Crystal record: Ga4SnSiO10 (Amm2)

This crystal was built from Al2SiO5 (P-1) by relaxing it anew from a structure of space group Cmcm, then replacing 50% of the Si by Sn in an ordered pattern, then replacing Al by Ga.

The geometry is from PBEsol (our DFT code, 420 eV cutoff) under symmetry constraints. Single-point runs followed with the hybrid HSE06@PBE (GPAW). Values from the machine-learned potential SevenNet-0+D3(BJ) follow a separate relaxation.

Computing times, on virtual CPUs of a shared Intel Xeon (Granite Rapids) server
Method | k-points | One run
PBEsol (our DFT code) | 7×7×3 | 2.1 min on 1 CPU
r2SCAN (our DFT code) | 7×7×3 | 95 s on 1 CPU
HSE06@PBE (GPAW) | 4×4×2 | not given
SevenNet-0+D3(BJ) | n/a | under 1 s on 1 CPU
One run is the wall time to compute the 16-atom cell from scratch, at fixed geometry with those k-points, plus any analysis of its bands, orbitals and charges, which differs between methods.

The crystal is orthorhombic (Amm2). Its primitive cell in POSCAR format:
Ga4SnSiO10
1.0
1.8185 -4.9125 0
1.8185 4.9125 0
0 0 9.8419
O Ga Sn Si
10 4 1 1
Direct
0.6972 0.3028 0.5642
0.3106 0.6894 0.3918
0.3106 0.6894 0.1082
0.6972 0.3028 0.9358
0.9528 0.0472 0.6011
0.0584 0.9416 0.3723
0.2275 0.7725 0.75
0.7297 0.2703 0.25
0.9528 0.0472 0.8989
0.0584 0.9416 0.1277
0.8672 0.1328 0.4204
0.135 0.865 0.5488
0.8672 0.1328 0.0796
0.135 0.865 0.9512
0.8165 0.1835 0.75
0.184 0.816 0.25

Property | Method and value
Band gap (eV) | PBEsol gives 2.31, HSE06@PBE gives 4.00
Formation energy (eV/atom) | PBEsol gives −1.976, SevenNet-0+D3(BJ) gives −1.993
Volume per atom (Å³) | PBEsol gives 10.99, SevenNet-0+D3(BJ) gives 11.19
Bulk modulus (GPa) | PBEsol gives 188, SevenNet-0+D3(BJ) gives 182
Harmonic-mean electron mass (m_e) | PBEsol gives 0.286
Harmonic-mean hole mass (m_e) | PBEsol gives 2.54

In PBEsol the gap is indirect; the valence edge is mainly O p; the conduction edge is mainly Ga s and O s.

At 0 K, PBEsol finds no imaginary vibration at the zone centre.